Relaxed structures: NiFe

In NiFe, every Fe atom was replaced by Al, Mo or Pd. Each began in the structure of NiFe, and the atoms and the lattice relaxed within its symmetry.

NiAl (Pm-3m), relaxed in vdW-DF-cx (VASP):
{"group": "Pm-3m", "cell": {"a": 2.87}, "sites": [["Al", "1a", 0, 0, 0], ["Ni", "1b", 0.5, 0.5, 0.5]]}

NiMo (Pm-3m), unstable to distortion according to a learned potential, relaxed in PBE (Quantum ESPRESSO):
{"group": "Pm-3m", "cell": {"a": 2.991}, "sites": [["Mo", "1a", 0, 0, 0], ["Ni", "1b", 0.5, 0.5, 0.5]]}

NiMo (Pm-3m), unstable to distortion according to a learned potential, relaxed in vdW-DF-cx (VASP):
{"group": "Pm-3m", "cell": {"a": 2.963}, "sites": [["Mo", "1a", 0, 0, 0], ["Ni", "1b", 0.5, 0.5, 0.5]]}

NiMo (Pm-3m), held on the lattice of NiFe, spin-polarized, relaxed in PBE (Quantum ESPRESSO):
{"group": "Pm-3m", "cell": {"a": 2.853}, "sites": [["Mo", "1a", 0, 0, 0], ["Ni", "1b", 0.5, 0.5, 0.5]]}

NiMo (Pm-3m), held on the lattice of NiFe, spin-polarized, relaxed in vdW-DF-cx (VASP):
{"group": "Pm-3m", "cell": {"a": 2.81}, "sites": [["Mo", "1a", 0, 0, 0], ["Ni", "1b", 0.5, 0.5, 0.5]]}

NiMo (Pm-3m), held on the lattice of NiFe, spin-polarized, relaxed in r2SCAN (VASP):
{"group": "Pm-3m", "cell": {"a": 2.842}, "sites": [["Mo", "1a", 0, 0, 0], ["Ni", "1b", 0.5, 0.5, 0.5]]}
